Relaxed structures: RbMgIrCl6

One point defect at a time was put into RbMgIrCl6: Mg interstitial; H interstitial; F interstitial. The perfect cell has 27 atoms. Its lattice was held, and the atoms relaxed.

RbMgIrCl6 (P312), relaxed in r2SCAN+rVV10:
{"group": "P312", "cell": {"a": 6.243, "c": 7.358}, "sites": [["Cl", "6l", 0.3685, 0.0166, 0.6851], ["Ir", "1f", "2/3", "1/3", 0.5], ["Mg", "1d", "1/3", "2/3", 0.5], ["Rb", "1a", 0, 0, 0]]}

A neutral Mg interstitial in RbMgIrCl6 (P312), 27-atom cell, relaxed in r2SCAN:
28
Lattice="-3.1451 -5.4475 7.4597 6.2903 0 7.4597 -3.1451 5.4475 7.4597" pbc="T T T"
Cl -0.842 -2.085 5.09
Cl 2.116 0.159 5.061
Cl -1.507 2.604 5.201
Rb -0.337 0.397 7.169
Cl 1.344 2.55 9.513
Cl 3.944 -0.472 9.656
Cl -2.024 3.406 9.73
Cl -2.101 0.063 9.797
Cl -1.856 -3.454 9.884
Cl 1.077 -1.834 10.092
Mg 2.335 0.658 10.911
Mg -3.121 -1.755 11.12
Ir -2.993 1.767 11.144
Ir 3.092 2.991 11.118
Mg -0.024 3.808 11.203
Ir -0.016 -3.55 11.304
Mg 3.316 -2.195 11.346
Cl -1.023 1.858 12.371
Cl -3.826 0.149 12.576
Cl 1.899 -3.692 12.684
Cl -1.13 -2.008 12.682
Cl 1.67 3.33 12.938
Cl 2.569 -0.408 12.981
Rb -6.225 -0.004 14.967
Rb 0.006 -0.043 14.958
Cl 1.474 -2.33 16.818
Cl -2.243 0.274 17.354
Cl 1.28 1.633 17.372

A neutral Mg interstitial in RbMgIrCl6 (P312), 27-atom cell, relaxed in PBEsol:
28
Lattice="-3.1283 -5.4184 7.3791 6.2566 0 7.3791 -3.1283 5.4184 7.3791" pbc="T T T"
Cl -0.773 -2.075 5.013
Cl 2.104 0.161 4.987
Cl -1.564 2.652 5.184
Rb -0.377 0.417 7.028
Rb -3.102 5.394 7.433
Cl 1.366 2.575 9.364
Cl 3.892 -0.462 9.561
Cl -1.985 3.357 9.574
Cl -2.097 0.044 9.653
Cl -1.838 -3.424 9.772
Cl 1.068 -1.789 10.035
Mg 2.242 0.619 10.839
Mg -3.125 -1.744 11.003
Ir -2.947 1.748 10.991
Ir 3.034 2.959 11.003
Mg 0.005 3.8 11.047
Ir -0.02 -3.512 11.196
Mg 3.326 -2.185 11.247
Cl -0.97 1.815 12.177
Cl -3.787 0.165 12.435
Cl 1.867 -3.653 12.578
Cl -1.155 -2.012 12.569
Cl 1.638 3.286 12.821
Cl 2.629 -0.419 12.916
Rb 0.036 -0.077 14.808
Cl 1.439 -2.364 16.659
Cl -2.204 0.318 17.169
Cl 1.295 1.631 17.173

A neutral Mg interstitial in RbMgIrCl6 (P312), 27-atom cell, relaxed in r2SCAN+rVV10:
28
Lattice="-3.1214 -5.4065 7.3577 6.2429 0 7.3577 -3.1214 5.4065 7.3577" pbc="T T T"
Cl 2.1 0.154 4.979
Cl -0.774 -2.075 5.076
Cl -1.524 2.552 5.133
Rb -0.29 0.426 7.094
Cl 1.325 2.525 9.307
Cl 3.953 -0.435 9.576
Cl -2.133 0.036 9.609
Cl -2.004 3.367 9.564
Cl -1.837 -3.425 9.711
Cl 1.067 -1.753 9.961
Mg 2.225 0.618 10.77
Ir 3.035 2.95 10.946
Mg -3.133 -1.763 10.953
Ir -2.963 1.737 10.986
Mg 0.002 3.778 11.022
Ir -0.015 -3.501 11.147
Mg 3.334 -2.147 11.249
Cl -0.962 1.786 12.158
Cl -3.802 0.134 12.428
Cl 1.88 -3.638 12.546
Cl -1.154 -1.992 12.529
Cl 1.651 3.308 12.793
Cl 2.582 -0.381 12.869
Rb -6.177 0 14.764
Rb 0.008 -0.033 14.753
Cl 1.438 -2.35 16.541
Cl -2.198 0.298 17.093
Cl 1.245 1.628 17.148

A neutral H interstitial in RbMgIrCl6 (P312), 27-atom cell, spin-polarized, relaxed in r2SCAN:
28
Lattice="-3.1451 -5.4475 7.4597 6.2903 0 7.4597 -3.1451 5.4475 7.4597" pbc="T T T"
Cl -1.119 1.911 4.901
Cl -1.023 -2.007 5.167
Cl 2.448 0.024 5.233
Rb -3.138 5.362 7.447
Rb -0.023 -0.128 7.52
Cl -2.287 -2.937 8.973
Cl 3.977 0.092 9.79
Cl -2.249 0.235 9.81
Cl 1.203 -2.186 9.859
Cl 1.136 1.827 9.921
Cl -2.078 3.549 9.968
H -1.035 -3.585 10.312
Mg -3.198 -1.792 10.905
Ir 3.138 1.806 11.176
Ir -3.129 1.853 11.238
Ir 0.211 -3.789 11.275
Mg 3.217 -1.805 11.269
Mg 0.007 3.52 11.308
Cl -1.104 -2.138 12.353
Cl -3.993 0.048 12.484
Cl 2.378 0.104 12.592
Cl 2.12 3.378 12.603
Cl -1.237 1.892 12.655
Cl 1.999 -3.217 12.929
Rb 0.062 -0.137 14.801
Cl 0.844 -1.932 17.272
Cl 1.244 1.945 17.337
Cl -2.185 -0.021 17.384

A neutral H interstitial in RbMgIrCl6 (P312), 27-atom cell, spin-polarized, relaxed in PBEsol:
28
Lattice="-3.1283 -5.4184 7.3791 6.2566 0 7.3791 -3.1283 5.4184 7.3791" pbc="T T T"
Cl -1.1 1.904 4.818
Cl -1.04 -2.013 5.116
Cl 2.458 0.037 5.232
Rb -0.031 -0.167 7.448
Rb -3.094 5.388 7.383
Cl -2.28 -2.804 8.745
Cl 1.17 -2.192 9.744
Cl 3.932 0.099 9.675
Cl -2.217 0.278 9.693
Cl 1.112 1.797 9.858
Cl -2.067 3.564 9.887
H -1.056 -3.717 10.21
Mg -3.16 -1.785 10.724
Mg 3.176 -1.812 11.132
Ir 3.119 1.792 11.066
Ir -3.112 1.863 11.113
Ir 0.201 -3.766 11.171
Mg 0.014 3.52 11.228
Cl -1.115 -2.131 12.201
Cl -3.977 0.053 12.306
Cl 2.397 0.101 12.483
Cl 2.135 3.338 12.506
Cl -1.264 1.895 12.55
Cl 1.991 -3.204 12.794
Rb 0.049 -0.168 14.611
Cl 0.799 -1.938 17.076
Cl 1.265 1.955 17.113
Cl -2.098 -0.023 17.267

A neutral H interstitial in RbMgIrCl6 (P312), 27-atom cell, spin-polarized, relaxed in r2SCAN+rVV10:
28
Lattice="-3.1214 -5.4065 7.3577 6.2429 0 7.3577 -3.1214 5.4065 7.3577" pbc="T T T"
Cl -1.088 1.877 4.84
Cl -1.03 -1.994 5.123
Cl 2.431 0.024 5.198
Rb -3.104 5.31 7.349
Rb -0.013 -0.11 7.408
Cl -2.243 -2.9 8.8
Cl 3.951 0.079 9.629
Cl 1.184 -2.159 9.702
Cl -2.224 0.239 9.653
Cl 1.119 1.805 9.773
Cl -2.071 3.542 9.828
H -1.044 -3.555 10.162
Mg -3.161 -1.782 10.746
Ir 3.12 1.785 11.022
Ir 0.206 -3.758 11.126
Mg 3.184 -1.796 11.113
Ir -3.112 1.839 11.088
Mg 0.008 3.496 11.161
Cl -1.095 -2.103 12.205
Cl -3.972 0.034 12.328
Cl 2.357 0.098 12.446
Cl 2.114 3.356 12.448
Cl -1.232 1.88 12.511
Cl 1.98 -3.197 12.781
Rb 0.051 -0.12 14.609
Cl 0.847 -1.922 17.01
Cl -2.168 -0.025 17.127
Cl 1.221 1.918 17.078

A neutral F interstitial in RbMgIrCl6 (P312), 27-atom cell, spin-polarized, relaxed in r2SCAN:
28
Lattice="-3.1451 -5.4475 7.4597 6.2903 0 7.4597 -3.1451 5.4475 7.4597" pbc="T T T"
F -1.508 1.617 4.618
Cl -1.209 -2.039 4.889
Cl 2.306 0.105 5.118
Cl -0.468 3.287 6.884
Rb -0.34 0.163 7.141
Cl 0.905 -2.127 9.592
Cl 3.865 0.042 9.57
Cl -2.261 0.215 9.682
Cl 1.123 1.894 9.757
Cl -2.153 3.556 9.85
Cl -2.144 -3.596 10.008
Mg 3.026 -1.882 10.9
Ir 3.033 1.697 11.017
Ir -3.219 1.848 10.988
Ir -0.065 -3.675 11.089
Mg -0.045 3.6 11.189
Mg -3.443 -2.288 11.915
Cl -4.198 0.143 12.225
Cl 1.963 -3.611 12.295
Cl 2.167 -0.025 12.348
Cl -0.96 -1.963 12.374
Cl -1.362 1.892 12.46
Cl 2.08 3.286 12.489
Rb -6.127 -0.011 14.813
Rb -0.224 -0.197 14.889
Cl 1.228 1.978 16.973
Cl -2.432 0.008 17.202
Cl 1.025 -2.098 17.301

A neutral F interstitial in RbMgIrCl6 (P312), 27-atom cell, spin-polarized, relaxed in PBEsol:
28
Lattice="-3.1283 -5.4184 7.3791 6.2566 0 7.3791 -3.1283 5.4184 7.3791" pbc="T T T"
F -1.486 1.663 4.61
Cl -1.17 -1.988 4.801
Cl 2.28 0.105 5.056
Cl -0.338 3.365 6.805
Rb -0.454 0.27 7.044
Cl 0.907 -2.139 9.479
Cl 3.859 0.064 9.475
Cl -2.313 0.093 9.639
Cl 1.131 1.864 9.664
Cl -2.094 3.425 9.672
Cl -2.121 -3.573 9.895
Mg 3.024 -1.869 10.783
Ir 3.03 1.697 10.916
Ir -3.222 1.811 10.872
Ir -0.055 -3.666 10.964
Mg -0.06 3.549 11.079
Mg -3.413 -2.189 11.722
Cl -4.259 0.175 12.114
Cl 1.959 -3.618 12.151
Cl -0.909 -1.953 12.229
Cl 2.173 -0.018 12.233
Cl -1.393 1.851 12.339
Cl 2.067 3.265 12.367
Rb -0.257 -0.218 14.742
Rb -6.08 -0.035 14.694
Cl 1.229 1.962 16.77
Cl -2.447 -0.006 17.008
Cl 1.024 -2.082 17.116

A neutral F interstitial in RbMgIrCl6 (P312), 27-atom cell, spin-polarized, relaxed in r2SCAN+rVV10:
28
Lattice="-3.1214 -5.4065 7.3577 6.2429 0 7.3577 -3.1214 5.4065 7.3577" pbc="T T T"
F -1.479 1.583 4.575
Cl -1.201 -2.005 4.831
Cl 2.284 0.11 5.072
Cl -0.451 3.28 6.817
Rb -0.344 0.168 7.041
Cl 0.898 -2.11 9.417
Cl 3.84 0.041 9.41
Cl -2.253 0.181 9.548
Cl 1.108 1.874 9.613
Cl -2.128 3.531 9.703
Cl -2.136 -3.573 9.844
Mg 3 -1.866 10.739
Ir -3.2 1.832 10.837
Ir -0.064 -3.645 10.928
Ir 3.016 1.678 10.873
Mg -0.037 3.567 11.053
Mg -3.423 -2.261 11.741
Cl 1.955 -3.587 12.139
Cl -4.199 0.148 12.072
Cl -0.952 -1.923 12.195
Cl 2.139 -0.038 12.199
Cl -1.355 1.868 12.322
Cl 2.075 3.259 12.357
Rb -6.104 0.002 14.616
Rb -0.199 -0.196 14.685
Cl 1.218 1.964 16.706
Cl -2.401 -0.003 16.954
Cl 1.031 -2.075 17.057
